Relaxed structures: Sc4Pt3Ga

One point defect at a time was put into Sc4Pt3Ga: Sc vacancy (8-fold site); Pt vacancy (8-fold site). The perfect cell has 32 atoms. Its lattice was held, and the atoms relaxed.

Sc4Pt3Ga (R-3m), relaxed in r2SCAN+SOC:
{"group": "R-3m", "cell": {"a": 4.659, "c": 22.936}, "sites": [["Ga", "3b", 0, 0, 0.5], ["Pt", "3a", 0, 0, 0], ["Pt", "6c", 0, 0, 0.2428], ["Sc", "6c", 0, 0, 0.1217], ["Sc", "6c", 0, 0, 0.3727]]}

A neutral Sc vacancy (8-fold site) in Sc4Pt3Ga (R-3m), 32-atom cell, relaxed in r2SCAN:
{"group": "R3m", "cell": {"a": 9.326, "c": 22.948}, "sites": [["Ga", "3a", 0, 0, 0.4958], ["Ga", "9b", 0.2125, 0.425, 0.8239], ["Pt", "3a", 0, 0, 0.2373], ["Pt", "3a", 0, 0, 0.7504], ["Pt", "3a", 0, 0, 0.9836], ["Pt", "9b", 0.0003, 0.5002, 0.2513], ["Pt", "9b", 0.167, 0.3341, 0.3378], ["Pt", "9b", 0.1709, 0.3418, 0.0939], ["Sc", "3a", 0, 0, 0.3729], ["Sc", "3a", 0, 0, 0.6302], ["Sc", "3a", 0, 0, 0.8716], ["Sc", "9b", 0.1697, 0.3393, 0.9576], ["Sc", "9b", 0.1727, 0.3455, 0.4593], ["Sc", "9b", 0.173, 0.346, 0.2149], ["Sc", "9b", 0.1781, 0.3562, 0.7067]]}

A neutral Sc vacancy (8-fold site) in Sc4Pt3Ga (R-3m), 32-atom cell, relaxed in PBEsol:
{"group": "R3m", "cell": {"a": 9.257, "c": 22.764}, "sites": [["Ga", "3a", 0, 0, 0.5052], ["Ga", "9b", 0.0907, 0.5453, 0.5091], ["Pt", "3a", 0, 0, 0.015], ["Pt", "3a", 0, 0, 0.2507], ["Pt", "3a", 0, 0, 0.761], ["Pt", "9b", 0.0013, 0.5006, 0.9956], ["Pt", "9b", 0.0099, 0.5049, 0.2406], ["Pt", "9b", 0.1667, 0.3334, 0.0813], ["Sc", "3a", 0, 0, 0.1282], ["Sc", "3a", 0, 0, 0.3706], ["Sc", "3a", 0, 0, 0.6281], ["Sc", "9b", 0.0048, 0.5024, 0.3757], ["Sc", "9b", 0.0124, 0.5062, 0.8737], ["Sc", "9b", 0.0131, 0.5065, 0.1188], ["Sc", "9b", 0.0205, 0.5103, 0.6263]]}

A neutral Pt vacancy (8-fold site) in Sc4Pt3Ga (R-3m), 32-atom cell, relaxed in r2SCAN:
{"group": "R-3m", "cell": {"a": 9.326, "c": 22.948}, "sites": [["Ga", "3b", 0, 0, 0.5], ["Ga", "9d", 0, 0.5, 0.5], ["Pt", "6c", 0, 0, 0.2387], ["Pt", "9e", 0, 0.5, 0], ["Pt", "18h", 0.0041, 0.5021, 0.753], ["Sc", "6c", 0, 0, 0.1183], ["Sc", "6c", 0, 0, 0.3727], ["Sc", "18h", 0.0005, 0.5002, 0.6277], ["Sc", "18h", 0.0005, 0.5003, 0.1222]]}

A neutral Pt vacancy (8-fold site) in Sc4Pt3Ga (R-3m), 32-atom cell, relaxed in PBEsol:
{"group": "R-3m", "cell": {"a": 9.257, "c": 22.764}, "sites": [["Ga", "3b", 0, 0, 0.5], ["Ga", "9d", 0, 0.5, 0.5], ["Pt", "6c", 0, 0, 0.2394], ["Pt", "9e", 0, 0.5, 0], ["Pt", "18h", 0.0022, 0.5011, 0.7533], ["Sc", "6c", 0, 0, 0.1182], ["Sc", "6c", 0, 0, 0.3723], ["Sc", "18h", 0.0002, 0.5001, 0.1223], ["Sc", "18h", 0.0012, 0.5006, 0.6278]]}

A neutral Pt vacancy (8-fold site) in Sc4Pt3Ga (R-3m), 32-atom cell, relaxed in r2SCAN+SOC:
{"group": "R-3m", "cell": {"a": 9.319, "c": 22.936}, "sites": [["Ga", "3b", 0, 0, 0.5], ["Ga", "9d", 0, 0.5, 0.5], ["Pt", "6c", 0, 0, 0.2387], ["Pt", "9e", 0, 0.5, 0], ["Pt", "18h", 0.0033, 0.5016, 0.753], ["Sc", "6c", 0, 0, 0.1183], ["Sc", "6c", 0, 0, 0.3726], ["Sc", "18h", 0.0005, 0.5003, 0.6278], ["Sc", "18h", 0.0006, 0.5003, 0.1222]]}
